Relaxed structures: K6B2AsP3

In K6B2AsP3, a fraction x of the P atoms was replaced by Sb. Every composition used one cell of 12 atoms with 3 of these sites, and the atoms and the lattice relaxed.

K6B2SbAsP2 (P1), relaxed in PBEsol:
12
Lattice="4.8752 -4.5616 -0.0154 4.7872 4.4692 0.0621 -3.2876 0.1033 8.4052" pbc="T T T"
K 2.912 0.405 0.169
P 5.755 2.411 1.251
B 4.185 2.537 2.017
K 3.981 -3.195 2.06
Sb 2.344 2.546 3.027
K 5.124 0.489 4.164
K 1.077 -0.514 4.392
As 3.999 -2.531 5.476
B 2.329 -2.533 6.354
K 2.297 3.284 6.471
P 0.753 -2.448 7.161
K 3.494 -0.385 8.17

K6B2Sb2AsP (P1), relaxed in PBEsol:
12
Lattice="4.9554 -4.6097 0.0168 4.951 4.6052 0.034 -3.3662 0.018 8.5446" pbc="T T T"
K 2.809 0.526 0.193
P 5.906 2.532 1.307
B 4.318 2.616 2.05
K 4.001 -3.298 2.242
Sb 2.464 2.595 3.058
K 5.227 0.487 4.117
K 1.178 -0.538 4.408
As 4.247 -2.535 5.545
B 2.575 -2.609 6.348
K 2.331 3.306 6.56
Sb 0.726 -2.569 7.339
K 3.459 -0.432 8.405

K6B2Sb3As (P1), relaxed in PBEsol:
12
Lattice="5.0171 -4.6663 0.0011 5.0415 4.6916 -0.0394 -3.4961 -0.0451 8.769" pbc="T T T"
K 3.014 0.582 0.095
Sb 6 2.629 1.215
B 4.159 2.68 2.168
K 4.115 -3.401 2.272
Sb 2.32 2.601 3.125
K 5.168 0.483 4.184
K 1.165 -0.555 4.625
As 4.209 -2.607 5.653
B 2.546 -2.69 6.485
K 2.37 3.409 6.542
Sb 0.698 -2.662 7.493
K 3.613 -0.587 8.527
